Relaxed structures: YPd3Au4

One point defect at a time was put into YPd3Au4: Y-on-Pd antisite (next to 8 Au and 4 Pd); Y interstitial. The perfect cell has 32 atoms. Its lattice was held, and the atoms relaxed.

YPd3Au4 (C2/m), relaxed in r2SCAN:
{"group": "C2/m", "cell": {"a": 5.869, "b": 5.869, "c": 8.626, "beta": 109.89}, "sites": [["Au", "8j", 0.1193, 0.2499, 0.7382], ["Pd", "2b", 0, 0.5, 0], ["Pd", "4i", 0.2468, 0.5, 0.4937], ["Y", "2a", 0, 0, 0]]}

YPd3Au4 (C2/m), relaxed in PBEsol:
{"group": "C2/m", "cell": {"a": 5.745, "b": 5.745, "c": 8.684, "beta": 109.32}, "sites": [["Au", "8j", 0.1193, 0.25, 0.7389], ["Pd", "2b", 0, 0.5, 0], ["Pd", "4i", 0.2472, 0.5, 0.4943], ["Y", "2a", 0, 0, 0]]}

A neutral Y-on-Pd antisite (next to 8 Au and 4 Pd) in YPd3Au4 (C2/m), 32-atom cell, relaxed in r2SCAN:
32
Lattice="-8.2993 0 0 0 8.2993 0 2.0748 2.0748 -8.1119" pbc="T T T"
Y -6.214 2.085 -8.098
Pd -4.153 4.146 -8.109
Y -2.086 6.214 -8.104
Pd 0.005 4.147 -8.033
Pd -4.152 8.304 -8.033
Au -4.162 2.074 -5.973
Au 0.016 2.066 -5.978
Au -6.226 4.138 -5.973
Au -2.084 4.076 -6.037
Au -4.223 6.215 -6.037
Au 0.068 6.246 -6.05
Au -6.233 8.315 -5.978
Au -2.054 8.368 -6.05
Pd -4.129 4.17 -4.105
Pd -0.028 4.18 -4.111
Pd -4.119 8.272 -4.111
Pd -0.021 8.278 -4.102
Pd -6.226 2.073 -4.011
Pd -2.07 2.068 -4.027
Pd -6.231 6.23 -4.027
Y -2.072 6.227 -4.018
Au -4.164 2.074 -2.127
Au 0.017 2.074 -2.119
Au -2.084 4.045 -2.082
Au -6.226 4.135 -2.127
Au -4.254 6.215 -2.082
Au 0.101 6.235 -2.073
Au -6.226 8.316 -2.119
Au -2.064 8.4 -2.073
Pd -2.074 6.226 -0.059
Y 0.006 4.144 -0.038
Y -4.155 8.305 -0.038

A neutral Y-on-Pd antisite (next to 8 Au and 4 Pd) in YPd3Au4 (C2/m), 32-atom cell, relaxed in PBEsol:
32
Lattice="-8.124 0 0 0 8.124 0 2.031 2.031 -8.1947" pbc="T T T"
Y -6.083 2.041 -8.183
Y -2.04 6.084 -8.186
Pd 0.003 4.059 -8.132
Pd -4.065 8.127 -8.132
Au -2.038 3.995 -6.105
Au -4.129 6.086 -6.105
Au 0.064 6.106 -6.114
Au -2.018 8.188 -6.114
Au -4.077 2.032 -6.041
Au 0.017 2.025 -6.047
Au -6.092 4.047 -6.041
Au -6.099 8.141 -6.047
Pd -0.018 4.081 -4.152
Pd -4.043 8.106 -4.152
Pd -2.028 2.026 -4.06
Pd -4.047 4.077 -4.146
Pd -6.098 6.096 -4.06
Y -2.029 6.095 -4.083
Pd -0.015 8.109 -4.146
Pd -6.094 2.029 -4.048
Au -4.074 2.03 -2.14
Au 0.013 2.03 -2.135
Au -2.036 3.988 -2.098
Au -6.094 4.05 -2.14
Au -4.136 6.088 -2.098
Au 0.071 6.1 -2.09
Au -6.094 8.137 -2.135
Au -2.024 8.195 -2.09
Pd -6.095 2.029 0
Y 0.007 4.055 -0.031
Pd -2.029 6.095 -0.033
Y -4.069 8.131 -0.031
